Relaxed structures: CoNi4Si10

A uniaxial stress strained CoNi4Si10 along [001]. Positive strain is tensile. Indices refer to the conventional cell of the ordered crystal (C2/m). On the cubic axes of the simpler crystal in which Co and Ni aren't told apart, [001] is of the type <111>. The atoms and the rest of the lattice relaxed, so that the only stress is the imposed one.

CoNi4Si10 (C2/m), relaxed in r2SCAN (VASP):
{"group": "C2/m", "cell": {"a": 12.557, "b": 3.793, "c": 9.269, "beta": 119.71}, "sites": [["Co", "2b", 0, 0.5, 0], ["Ni", "4i", 0.1011, 0, 0.4025], ["Ni", "4i", 0.1989, 0.5, 0.7998], ["Si", "4i", 0.0014, 0.5, 0.2481], ["Si", "4i", 0.0985, 0, 0.1475], ["Si", "4i", 0.0995, 0, 0.6516], ["Si", "4i", 0.1983, 0.5, 0.0498], ["Si", "4i", 0.2006, 0.5, 0.5517]]}

CoNi4Si10 (C2/m), -1% uniaxial strain along [001], relaxed in r2SCAN (VASP):
{"group": "C2/m", "cell": {"a": 12.546, "b": 3.801, "c": 9.176, "beta": 119.42}, "sites": [["Co", "2b", 0, 0.5, 0], ["Ni", "4i", 0.1011, 0, 0.4025], ["Ni", "4i", 0.1989, 0.5, 0.7998], ["Si", "4i", 0.0014, 0.5, 0.249], ["Si", "4i", 0.0985, 0, 0.1467], ["Si", "4i", 0.0995, 0, 0.6526], ["Si", "4i", 0.1983, 0.5, 0.0507], ["Si", "4i", 0.2006, 0.5, 0.5507]]}

CoNi4Si10 (C2/m), -1% uniaxial strain along [001], relaxed in PBEsol (VASP):
{"group": "C2/m", "cell": {"a": 12.565, "b": 3.805, "c": 9.196, "beta": 119.37}, "sites": [["Co", "2b", 0, 0.5, 0], ["Ni", "4i", 0.1011, 0, 0.4024], ["Ni", "4i", 0.1991, 0.5, 0.8], ["Si", "4i", 0.0014, 0.5, 0.2489], ["Si", "4i", 0.0984, 0, 0.1466], ["Si", "4i", 0.0995, 0, 0.6525], ["Si", "4i", 0.1982, 0.5, 0.0506], ["Si", "4i", 0.2006, 0.5, 0.5508]]}

CoNi4Si10 (C2/m), -2% uniaxial strain along [001], relaxed in r2SCAN (VASP):
{"group": "C2/m", "cell": {"a": 12.537, "b": 3.81, "c": 9.083, "beta": 119.14}, "sites": [["Co", "2b", 0, 0.5, 0], ["Ni", "4i", 0.1011, 0, 0.4026], ["Ni", "4i", 0.199, 0.5, 0.7998], ["Si", "4i", 0.0014, 0.5, 0.2501], ["Si", "4i", 0.0985, 0, 0.1458], ["Si", "4i", 0.0995, 0, 0.6536], ["Si", "4i", 0.1983, 0.5, 0.0516], ["Si", "4i", 0.2006, 0.5, 0.5496]]}

CoNi4Si10 (C2/m), -2% uniaxial strain along [001], relaxed in PBEsol (VASP):
{"group": "C2/m", "cell": {"a": 12.559, "b": 3.815, "c": 9.103, "beta": 119.08}, "sites": [["Co", "2b", 0, 0.5, 0], ["Ni", "4i", 0.1011, 0, 0.4024], ["Ni", "4i", 0.1991, 0.5, 0.8], ["Si", "4i", 0.0014, 0.5, 0.25], ["Si", "4i", 0.0984, 0, 0.1458], ["Si", "4i", 0.0995, 0, 0.6536], ["Si", "4i", 0.1982, 0.5, 0.0516], ["Si", "4i", 0.2006, 0.5, 0.5497]]}

CoNi4Si10 (C2/m), -3% uniaxial strain along [001], relaxed in r2SCAN (VASP):
{"group": "C2/m", "cell": {"a": 12.531, "b": 3.821, "c": 8.99, "beta": 118.84}, "sites": [["Co", "2b", 0, 0.5, 0], ["Ni", "4i", 0.1012, 0, 0.4026], ["Ni", "4i", 0.199, 0.5, 0.7998], ["Si", "4i", 0.0014, 0.5, 0.2513], ["Si", "4i", 0.0984, 0, 0.1448], ["Si", "4i", 0.0995, 0, 0.6547], ["Si", "4i", 0.1982, 0.5, 0.0527], ["Si", "4i", 0.2005, 0.5, 0.5484]]}

CoNi4Si10 (C2/m), -3% uniaxial strain along [001], relaxed in PBEsol (VASP):
{"group": "C2/m", "cell": {"a": 12.555, "b": 3.828, "c": 9.01, "beta": 118.8}, "sites": [["Co", "2b", 0, 0.5, 0], ["Ni", "4i", 0.1011, 0, 0.4024], ["Ni", "4i", 0.1991, 0.5, 0.8], ["Si", "4i", 0.0014, 0.5, 0.2512], ["Si", "4i", 0.0983, 0, 0.1447], ["Si", "4i", 0.0996, 0, 0.6547], ["Si", "4i", 0.1982, 0.5, 0.0527], ["Si", "4i", 0.2005, 0.5, 0.5485]]}

CoNi4Si10 (C2/m), -3% uniaxial strain along [001], other dimensions held, relaxed in r2SCAN (VASP):
{"group": "C2/m", "cell": {"a": 12.465, "b": 3.793, "c": 8.99, "beta": 118.96}, "sites": [["Co", "2b", 0, 0.5, 0], ["Ni", "4i", 0.1012, 0, 0.4026], ["Ni", "4i", 0.199, 0.5, 0.7997], ["Si", "4i", 0.0014, 0.5, 0.2507], ["Si", "4i", 0.0985, 0, 0.1453], ["Si", "4i", 0.0995, 0, 0.6541], ["Si", "4i", 0.1983, 0.5, 0.0522], ["Si", "4i", 0.2005, 0.5, 0.549]]}

CoNi4Si10 (C2/m), -3% uniaxial strain along [001], other dimensions held, relaxed in PBEsol (VASP):
{"group": "C2/m", "cell": {"a": 12.481, "b": 3.796, "c": 9.01, "beta": 118.9}, "sites": [["Co", "2b", 0, 0.5, 0], ["Ni", "4i", 0.1011, 0, 0.4025], ["Ni", "4i", 0.1991, 0.5, 0.7999], ["Si", "4i", 0.0014, 0.5, 0.2506], ["Si", "4i", 0.0984, 0, 0.1454], ["Si", "4i", 0.0995, 0, 0.6541], ["Si", "4i", 0.1982, 0.5, 0.0521], ["Si", "4i", 0.2005, 0.5, 0.5492]]}
